Relaxed structures: SnGeIn4Te8

Sheets with different numbers of (100) layers were taken from layered SnGeIn4Te8, stacked as in the bulk. Indices refer to the conventional cell of the ordered crystal (C2/m). On the hexagonal axes of the simpler crystal in which Ge and Sn aren't told apart, (100) is of the type {0001}. Each sheet stands free in vacuum, and its atoms and in-plane lattice relaxed.

SnGeIn4Te8 (C2/m), relaxed in rVV10:
{"group": "C2/m", "cell": {"a": 27.169, "b": 4.394, "c": 7.584, "beta": 95.26}, "sites": [["Ge", "2a", 0, 0, 0], ["In", "4i", 0.1391, 0, 0.7145], ["In", "4i", 0.1432, 0.5, 0.2144], ["Sn", "2d", 0, 0.5, 0.5], ["Te", "4i", 0.0649, 0.5, 0.864], ["Te", "4i", 0.0666, 0, 0.3465], ["Te", "4i", 0.1958, 0.5, 0.5694], ["Te", "4i", 0.1972, 0, 0.0632]]}

A sheet of SnGeIn4Te8 (C2/m), 1 layer, relaxed in r2SCAN+rVV10:
14
Lattice="4.2755 0 0 0 7.3621 0 0 0 23.6829" pbc="T T F"
Te 2.138 3.694 6.646
Te 0 7.325 6.586
In 2.138 1.2 8.024
In 0 4.907 8.137
Te 0 2.386 10.073
Te 2.138 6.205 10.114
Ge 0 0 11.841
Sn 2.138 3.681 11.841
Te 2.138 1.158 13.569
Te 0 4.976 13.61
In 0 2.456 15.546
In 2.138 6.162 15.659
Te 2.138 3.668 17.037
Te 0 0.037 17.097

A sheet of SnGeIn4Te8 (C2/m), 1 layer, relaxed in rVV10:
14
Lattice="4.3576 0 0 0 7.5169 0 0 0 23.6829" pbc="T T F"
Te 0 7.485 6.449
Te 2.179 3.781 6.509
In 2.179 1.235 7.917
In 0 5.017 8.033
Te 0 2.437 10.029
Te 2.179 6.334 10.069
Ge 0 0 11.841
Sn 2.179 3.758 11.841
Te 2.179 1.183 13.614
Te 0 5.08 13.654
In 0 2.5 15.649
In 2.179 6.282 15.766
Te 0 0.032 17.233
Te 2.179 3.736 17.174

A sheet of SnGeIn4Te8 (C2/m), 2 layers, relaxed in r2SCAN+rVV10:
28
Lattice="4.2658 0 0 0 7.5784 0 0 0 37.2215" pbc="T T F"
Te 0 6.924 6.376
Te 2.133 3.158 6.463
In 2.133 0.671 7.824
In 0 4.521 7.886
Te 0 1.341 9.902
Te 2.133 5.291 9.92
Sn 2.133 2.941 11.661
Ge 0 6.771 11.662
Te 2.133 0.23 13.302
Te 0 4.133 13.414
In 0 2.345 15.613
In 2.133 6.098 15.57
Te 2.133 3.647 17.029
Te 0 7.436 16.97
Te 0 5.177 20.192
Te 2.133 1.388 20.251
In 2.133 6.478 21.609
In 0 2.726 21.651
Te 2.133 4.691 23.807
Te 0 1.015 23.919
Ge 2.133 2.052 25.56
Sn 0 5.882 25.56
Te 0 3.532 27.302
Te 2.133 7.483 27.32
In 2.133 4.303 29.336
In 0 0.574 29.398
Te 2.133 1.899 30.845
Te 0 5.665 30.758

A sheet of SnGeIn4Te8 (C2/m), 2 layers, relaxed in rVV10:
28
Lattice="4.3538 0 0 0 7.7482 0 0 0 37.2215" pbc="T T F"
Te 0 7.084 6.274
Te 2.177 3.234 6.356
In 2.177 0.699 7.749
In 0 4.63 7.808
Te 0 1.364 9.877
Te 2.177 5.4 9.892
Sn 2.177 3.008 11.677
Ge 0 6.92 11.681
Te 2.177 0.232 13.363
Te 0 4.219 13.469
In 0 2.381 15.702
In 2.177 6.229 15.672
Te 0 7.59 17.106
Te 2.177 3.711 17.151
Te 2.177 1.431 20.116
Te 0 5.31 20.07
In 0 2.792 21.55
In 2.177 6.64 21.52
Te 2.177 4.802 23.753
Te 0 1.041 23.858
Ge 2.177 2.101 25.541
Sn 0 6.013 25.545
Te 0 3.621 27.329
Te 2.177 7.657 27.344
In 2.177 4.392 29.413
In 0 0.573 29.472
Te 2.177 1.937 30.948
Te 0 5.787 30.865
